Relaxed structures: Au2CuSn4

Films of Au2CuSn4 with (110) faces were cut to different thicknesses. Each has the bulk's composition, and bare surfaces. Indices refer to the conventional cell of the ordered crystal (C2/m). The in-plane lattice was held at the bulk's, and all atoms relaxed.

The (110) surface of Au2CuSn4 (C2/m), 3.9 Å film, relaxed in r2SCAN:
7
Lattice="6.7256 0.0055 0 -3.0151 6.0046 0 0 0 16.0025" pbc="T T F"
Sn 3.127 4.172 6.559
Sn 0.465 5.096 7.348
Cu 5.42 0.806 8.001
Au 3.115 1.777 8.02
Au -2.015 5.835 7.983
Sn 0.635 2.516 8.654
Sn 4.698 3.445 9.444

The (110) surface of Au2CuSn4 (C2/m), 3.9 Å film, relaxed in PBEsol:
7
Lattice="6.6776 0.0007 0 -2.9978 5.9728 0 0 0 16.0025" pbc="T T F"
Sn 3.115 4.148 6.57
Sn 0.458 5.065 7.341
Cu 5.381 0.798 8.001
Au 3.084 1.758 8
Au -1.997 5.81 8.002
Sn 0.629 2.503 8.662
Sn 4.649 3.421 9.433

The (110) surface of Au2CuSn4 (C2/m), 7.7 Å film, relaxed in r2SCAN:
14
Lattice="6.7256 0.0055 0 -3.0151 6.0046 0 0 0 19.8734" pbc="T T F"
Sn 3.892 5.022 6.912
Au 3.407 2.36 7.393
Sn 0.062 5.625 7.476
Sn 0.717 2.581 7.818
Cu 5.443 0.878 8.09
Au -2.085 5.937 9.508
Sn 4.739 3.169 9.719
Sn 1.781 5.249 10.155
Au 1.88 2.476 10.365
Cu 4.093 1.536 11.783
Sn -0.922 5.831 12.056
Sn -0.267 2.788 12.398
Au 6.128 0.054 12.48
Sn 2.628 3.396 12.962

The (110) surface of Au2CuSn4 (C2/m), 7.7 Å film, relaxed in PBEsol:
14
Lattice="6.6776 0.0007 0 -2.9978 5.9728 0 0 0 19.8734" pbc="T T F"
Sn 3.701 4.97 7.004
Sn -0.062 5.599 7.482
Au 3.278 2.345 7.571
Sn 0.593 2.56 7.791
Cu 5.295 0.866 8.163
Au -2.161 5.96 9.554
Sn 4.811 3.223 9.748
Sn 1.657 5.143 10.125
Au 1.952 2.405 10.32
Cu 4.171 1.527 11.711
Sn -0.802 5.805 12.082
Au 6.187 0.049 12.303
Sn -0.148 2.767 12.392
Sn 2.767 3.396 12.87

The (110) surface of Au2CuSn4 (C2/m), 11.6 Å film, relaxed in r2SCAN:
21
Lattice="6.7256 0.0055 0 -3.0151 6.0046 0 0 0 23.7444" pbc="T T F"
Sn 3.136 4.727 6.519
Au 3.275 2.127 7.218
Sn 0.292 5.391 7.699
Cu 5.445 0.921 8.015
Sn 0.838 2.469 8.439
Au -2.188 5.613 8.824
Sn 4.495 2.967 9.548
Sn 2.025 5.561 10.314
Au 1.972 2.858 10.936
Sn 1.893 0.065 11.385
Cu 4.115 1.607 11.872
Sn -0.388 3.144 12.36
Au 6.259 0.356 12.808
Sn 3.191 3.658 13.43
Sn 3.735 0.247 14.197
Au 0.677 3.6 14.921
Sn 0.667 0.74 15.305
Cu 2.786 2.294 15.729
Sn -1.803 3.822 16.046
Au 4.955 1.087 16.527
Sn 2.079 4.492 17.225

The (110) surface of Au2CuSn4 (C2/m), 11.6 Å film, relaxed in PBEsol:
21
Lattice="6.6776 0.0007 0 -2.9978 5.9728 0 0 0 23.7444" pbc="T T F"
Sn 3.088 4.685 6.568
Au 3.244 2.099 7.25
Sn 0.252 5.351 7.706
Cu 5.393 0.909 8.021
Sn 0.826 2.455 8.472
Au -2.194 5.59 8.842
Sn 4.467 2.947 9.57
Sn 1.995 5.522 10.321
Au 1.955 2.836 10.958
Sn 1.882 0.053 11.376
Cu 4.085 1.595 11.872
Sn -0.39 3.137 12.368
Au 6.214 0.355 12.786
Sn 3.176 3.642 13.424
Sn 3.702 0.244 14.174
Au 0.688 3.572 14.903
Sn 0.666 0.735 15.272
Cu 2.776 2.281 15.723
Sn -1.758 3.811 16.039
Au 4.926 1.091 16.495
Sn 2.083 4.478 17.176
